Relaxed structures: MnFe7

Films of MnFe7 with (100) faces were cut to different thicknesses. Each has the bulk's composition, and bare surfaces. The in-plane lattice was held at the bulk's, and all atoms relaxed.

The (100) surface of MnFe7 (Cmmm), 4.2 Å film, spin-polarized, relaxed in PBEsol (doubtful):
24
Lattice="15.8206 0 0 0 3.9304 0 0 0 15.7783" pbc="T T F"
Mn 7.91 1.965 6.379
Fe 1.944 0 6.504
Fe 5.776 0 6.514
Fe 10.045 0 6.514
Fe 13.877 0 6.504
Fe 0 1.965 6.507
Fe 4.044 1.965 6.497
Fe 11.777 1.965 6.497
Fe 0 0 7.889
Fe 3.894 0 7.889
Mn 7.91 0 7.889
Fe 11.927 0 7.889
Fe 1.99 1.965 7.889
Fe 5.936 1.965 7.889
Fe 9.884 1.965 7.889
Fe 13.831 1.965 7.889
Fe 1.944 0 9.274
Fe 5.776 0 9.264
Fe 10.045 0 9.264
Fe 13.877 0 9.274
Fe 0 1.965 9.271
Fe 4.044 1.965 9.281
Fe 11.777 1.965 9.281
Mn 7.91 1.965 9.399

The (100) surface of MnFe7 (Cmmm), 4.2 Å film, spin-polarized, relaxed in r2SCAN:
24
Lattice="16.1554 0 0 0 4.0216 0 0 0 15.7783" pbc="T T F"
Mn 8.078 2.011 6.011
Fe 5.987 0 6.367
Fe 10.168 0 6.367
Fe 2.088 0 6.545
Fe 14.068 0 6.545
Fe 4.185 2.011 6.49
Fe 11.97 2.011 6.49
Fe 0 2.011 6.561
Fe 0 0 7.889
Fe 4.133 0 7.889
Mn 8.078 0 7.889
Fe 12.023 0 7.889
Fe 2.1 2.011 7.889
Fe 6.184 2.011 7.889
Fe 9.972 2.011 7.889
Fe 14.055 2.011 7.889
Fe 2.088 0 9.234
Fe 14.068 0 9.234
Fe 0 2.011 9.218
Fe 4.185 2.011 9.288
Fe 11.97 2.011 9.288
Fe 5.987 0 9.412
Fe 10.168 0 9.412
Mn 8.078 2.011 9.767

The (100) surface of MnFe7 (Cmmm), 5.6 Å film, spin-polarized, relaxed in PBEsol:
32
Lattice="15.8206 0 0 0 3.9304 0 0 0 17.1674" pbc="T T F"
Mn 7.91 1.965 6.269
Fe 1.97 0 6.503
Fe 6.015 0 6.542
Fe 9.806 0 6.542
Fe 13.851 0 6.503
Fe 0 1.965 6.494
Fe 3.993 1.965 6.515
Fe 11.828 1.965 6.515
Fe 3.973 0 7.845
Fe 11.848 0 7.845
Fe 1.995 1.965 7.847
Fe 13.826 1.965 7.847
Fe 0 0 7.851
Fe 5.93 1.965 7.855
Fe 9.89 1.965 7.855
Mn 7.91 0 7.952
Mn 7.91 1.965 9.215
Fe 1.995 0 9.321
Fe 5.93 0 9.313
Fe 9.89 0 9.313
Fe 13.826 0 9.321
Fe 0 1.965 9.316
Fe 3.973 1.965 9.323
Fe 11.848 1.965 9.323
Fe 6.015 1.965 10.626
Fe 9.806 1.965 10.626
Fe 0 0 10.673
Fe 3.993 0 10.652
Fe 11.828 0 10.652
Fe 1.97 1.965 10.665
Fe 13.851 1.965 10.665
Mn 7.91 0 10.899

The (100) surface of MnFe7 (Cmmm), 5.6 Å film, spin-polarized, relaxed in r2SCAN:
32
Lattice="16.1554 0 0 0 4.0216 0 0 0 17.1674" pbc="T T F"
Mn 8.078 2.011 6.045
Fe 1.951 0 6.412
Fe 5.874 0 6.406
Fe 10.281 0 6.406
Fe 14.205 0 6.412
Fe 0 2.011 6.385
Fe 3.931 2.011 6.443
Fe 12.225 2.011 6.443
Mn 8.078 0 7.725
Fe 0 0 7.831
Fe 1.962 2.011 7.84
Fe 6.038 2.011 7.813
Fe 10.118 2.011 7.813
Fe 14.193 2.011 7.84
Fe 3.98 0 7.86
Fe 12.176 0 7.86
Fe 1.962 0 9.328
Fe 14.193 0 9.328
Fe 0 2.011 9.336
Fe 3.98 2.011 9.307
Fe 12.176 2.011 9.307
Fe 6.038 0 9.354
Fe 10.118 0 9.354
Mn 8.078 2.011 9.442
Fe 3.931 0 10.724
Fe 12.225 0 10.724
Fe 0 0 10.782
Fe 1.951 2.011 10.756
Fe 5.874 2.011 10.761
Fe 10.281 2.011 10.761
Fe 14.205 2.011 10.756
Mn 8.078 0 11.122

The (100) surface of MnFe7 (Cmmm), 6.9 Å film, spin-polarized, relaxed in PBEsol (doubtful):
40
Lattice="15.8206 0 0 0 3.9304 0 0 0 18.5565" pbc="T T F"
Mn 7.91 1.965 6.293
Fe 1.955 0 6.496
Fe 5.989 0 6.539
Fe 9.832 0 6.539
Fe 13.866 0 6.496
Fe 0 1.965 6.492
Fe 3.969 1.965 6.509
Fe 11.852 1.965 6.509
Fe 0 0 7.866
Fe 3.966 0 7.864
Mn 7.91 0 7.902
Fe 11.854 0 7.864
Fe 1.988 1.965 7.862
Fe 5.932 1.965 7.871
Fe 9.889 1.965 7.871
Fe 13.833 1.965 7.862
Fe 1.983 0 9.278
Fe 5.946 0 9.278
Fe 9.875 0 9.278
Fe 13.838 0 9.278
Fe 0 1.965 9.278
Fe 3.97 1.965 9.278
Mn 7.91 1.965 9.278
Fe 11.851 1.965 9.278
Fe 0 0 10.691
Fe 3.966 0 10.692
Mn 7.91 0 10.655
Fe 11.854 0 10.692
Fe 1.988 1.965 10.694
Fe 5.932 1.965 10.685
Fe 9.889 1.965 10.685
Fe 13.833 1.965 10.694
Fe 5.989 0 12.017
Fe 9.832 0 12.017
Fe 3.969 1.965 12.048
Fe 11.852 1.965 12.048
Fe 1.955 0 12.061
Fe 13.866 0 12.061
Fe 0 1.965 12.065
Mn 7.91 1.965 12.264

The (100) surface of MnFe7 (Cmmm), 6.9 Å film, spin-polarized, relaxed in r2SCAN:
40
Lattice="16.1554 0 0 0 4.0216 0 0 0 18.5565" pbc="T T F"
Mn 8.078 2.011 5.968
Fe 5.899 0 6.337
Fe 10.257 0 6.337
Fe 1.997 0 6.448
Fe 14.159 0 6.448
Fe 0 2.011 6.444
Fe 3.981 2.011 6.438
Fe 12.175 2.011 6.438
Mn 8.078 0 7.665
Fe 6.052 2.011 7.728
Fe 10.104 2.011 7.728
Fe 0 0 7.816
Fe 4.016 0 7.82
Fe 12.14 0 7.82
Fe 2.005 2.011 7.825
Fe 14.15 2.011 7.825
Fe 2.003 0 9.278
Fe 6.037 0 9.278
Fe 10.118 0 9.278
Fe 14.152 0 9.278
Fe 0 2.011 9.278
Fe 4.038 2.011 9.278
Mn 8.078 2.011 9.278
Fe 12.117 2.011 9.278
Fe 0 0 10.74
Fe 4.016 0 10.736
Fe 12.14 0 10.736
Fe 2.005 2.011 10.732
Fe 14.15 2.011 10.732
Fe 6.052 2.011 10.828
Fe 10.104 2.011 10.828
Mn 8.078 0 10.892
Fe 1.997 0 12.108
Fe 14.159 0 12.108
Fe 0 2.011 12.113
Fe 3.981 2.011 12.119
Fe 12.175 2.011 12.119
Fe 5.899 0 12.22
Fe 10.257 0 12.22
Mn 8.078 2.011 12.589
